Relaxed structures: Zr2AlC

Films of Zr2AlC with (11-20) faces were cut to different thicknesses. Each has the bulk's composition, and bare surfaces. Indices refer to the conventional cell of the ordered crystal (P63/mmc). The in-plane lattice was held at the bulk's, and all atoms relaxed.

Zr2AlC (P63/mmc), relaxed in LDA (Quantum ESPRESSO):
{"group": "P6_3/mmc", "cell": {"a": 3.27, "c": 14.393}, "sites": [["Al", "2d", "1/3", "2/3", 0.75], ["C", "2a", 0, 0, 0], ["Zr", "4f", "1/3", "2/3", 0.0867]]}

The (11-20) surface of Zr2AlC (P63/mmc), 4.9 Å film, relaxed in LDA (Quantum ESPRESSO):
24
Lattice="14.3921 0 0 0 5.6641 0 0 0 16.2749" pbc="T T F"
Zr 8.377 1.039 6.581
Zr 13.211 1.039 6.581
Zr 1.181 4.625 6.581
Zr 6.015 4.625 6.581
C 0 2.832 6.65
C 7.196 2.832 6.65
Al 3.598 0.604 6.807
Al 10.794 5.06 6.807
C 0 0 8.137
C 7.196 0 8.137
Zr 1.313 1.9 8.137
Zr 5.884 1.9 8.137
Al 10.794 1.871 8.137
Al 3.598 3.793 8.137
Zr 8.509 3.764 8.137
Zr 13.08 3.764 8.137
Al 3.598 0.604 9.468
Al 10.794 5.06 9.468
C 0 2.832 9.625
C 7.196 2.832 9.625
Zr 8.377 1.039 9.694
Zr 13.211 1.039 9.694
Zr 1.181 4.625 9.694
Zr 6.015 4.625 9.694

The (11-20) surface of Zr2AlC (P63/mmc), 6.5 Å film, relaxed in LDA (Quantum ESPRESSO):
32
Lattice="14.3921 0 0 0 5.6641 0 0 0 17.9124" pbc="T T F"
Zr 8.373 1.07 6.537
Zr 13.215 1.07 6.537
Zr 1.177 4.594 6.537
Zr 6.019 4.594 6.537
C 0 2.832 6.662
C 7.196 2.832 6.662
Al 3.598 0.442 7.315
Al 10.794 5.222 7.315
Al 10.794 2.08 7.889
Al 3.598 3.584 7.889
C 0 0 8.048
C 7.196 0 8.048
Zr 1.283 1.903 8.204
Zr 5.913 1.903 8.204
Zr 8.479 3.761 8.204
Zr 13.109 3.761 8.204
Zr 8.479 0.929 9.708
Zr 13.109 0.929 9.708
Zr 1.283 4.735 9.708
Zr 5.913 4.735 9.708
C 0 2.832 9.864
C 7.196 2.832 9.864
Al 3.598 0.752 10.023
Al 10.794 4.912 10.023
Al 10.794 2.39 10.597
Al 3.598 3.274 10.597
C 0 0 11.25
C 7.196 0 11.25
Zr 1.177 1.762 11.375
Zr 6.019 1.762 11.375
Zr 8.373 3.903 11.375
Zr 13.215 3.903 11.375

The (11-20) surface of Zr2AlC (P63/mmc), 8.2 Å film, relaxed in LDA (Quantum ESPRESSO):
40
Lattice="14.3921 0 0 0 5.6641 0 0 0 19.5498" pbc="T T F"
Zr 8.396 1.058 6.559
Zr 13.192 1.058 6.559
C 0 2.832 6.633
C 7.196 2.832 6.633
Zr 1.2 4.606 6.559
Zr 5.996 4.606 6.559
Al 3.598 0.398 7.328
Al 10.794 5.267 7.328
Al 10.794 2.091 8.04
Al 3.598 3.574 8.04
C 0 0 8.084
C 7.196 0 8.084
Zr 1.25 1.885 8.148
Zr 5.946 1.885 8.148
Zr 8.446 3.779 8.148
Zr 13.142 3.779 8.148
Zr 8.505 0.91 9.775
Zr 13.083 0.91 9.775
Al 3.598 1.335 9.775
C 0 2.832 9.775
C 7.196 2.832 9.775
Al 10.794 4.329 9.775
Zr 1.309 4.754 9.775
Zr 5.887 4.754 9.775
Zr 1.25 1.885 11.401
Zr 5.946 1.885 11.401
Zr 8.446 3.779 11.401
Zr 13.142 3.779 11.401
C 0 0 11.465
C 7.196 0 11.465
Al 10.794 2.091 11.51
Al 3.598 3.574 11.51
Al 3.598 0.398 12.222
Al 10.794 5.267 12.222
C 0 2.832 12.916
C 7.196 2.832 12.916
Zr 8.396 1.058 12.991
Zr 13.192 1.058 12.991
Zr 1.2 4.606 12.991
Zr 5.996 4.606 12.991
